Computed properties of BaIr2Sn2 (P4/nmm)

The starting structure is a calculated one from the Open Quantum Materials Database.

How was it computed?
Our DFT code relaxed the cell in r2SCAN, with our DFT code's soft PAW datasets, plane waves to 500 eV, Gaussian smearing of 0.1 eV. That geometry also served for the hybrid HSE06 (our DFT code). A copy was also relaxed with PBEsol (our DFT code) and the machine-learned potential PET-MAD-S 1.6.

Computing times, on virtual CPUs of a shared AMD EPYC server
Method | k-points | One run
r2SCAN (our DFT code) | 7×7×3 | 58 s on 1 CPU
r2SCAN (VASP) | 7×7×3 | not given
PBEsol (our DFT code) | 7×7×3 | 35 s on 1 CPU
TASK (VASP) | 7×7×3 | not given
r2SCAN+D3(BJ)-ATM (our DFT code) | 7×7×3 | 43 s on 1 CPU
HSE06 (our DFT code) | 7×7×3 | 94 s on 6 CPUs
PET-MAD-S 1.6 | n/a | under 1 s on 1 CPU
One run is the wall time to compute the 10-atom cell from scratch, at fixed geometry with those k-points, plus any analysis of its bands, orbitals and charges, which differs between methods.

HSE06 tends to make a metal's bands too wide and its moments too large, so a GGA is often nearer to measurement. The density of states is a broadened average over interpolated bands, and can be 20% or more from the value at the Fermi level itself.

Where are the atoms?
The crystal is tetragonal (P4/nmm). Its primitive cell in extended XYZ format, in Å:
10
Lattice="4.5894 0 0 0 4.5894 0 0 0 11.0462" pbc="T T T"
Sn 0 0 5.523
Sn 2.295 2.295 5.523
Sn 2.295 0 9.673
Sn 0 2.295 1.374
Ba 2.295 0 2.715
Ba 0 2.295 8.331
Ir 0 0 0
Ir 2.295 2.295 0
Ir 2.295 0 6.936
Ir 0 2.295 4.11

What does the calculation predict?
Property | Method and value
Formation energy (eV/atom) | r2SCAN gives −0.480, PBEsol gives −0.419, PET-MAD-S 1.6 gives −0.485
Volume per atom (Å³) | r2SCAN gives 23.27, PBEsol gives 22.71, PET-MAD-S 1.6 gives 23.38
Bulk modulus (GPa) | PBEsol gives 109, PET-MAD-S 1.6 gives 93
Density of states at E_F (states/eV per atom) | r2SCAN gives 0.55, HSE06 gives 0.45, PBEsol gives 0.59
Shear modulus (GPa) | PBEsol gives 34, PET-MAD-S 1.6 gives 33
Debye temperature from elasticity (K) | PBEsol gives 207, PET-MAD-S 1.6 gives 204
Highest phonon at Γ (cm⁻¹) | PBEsol gives 191, PET-MAD-S 1.6 gives 190

It has no band gap in r2SCAN. It has none in HSE06 either.

What is known of its stability?
At 0 K, PBEsol finds no imaginary vibration at the zone centre.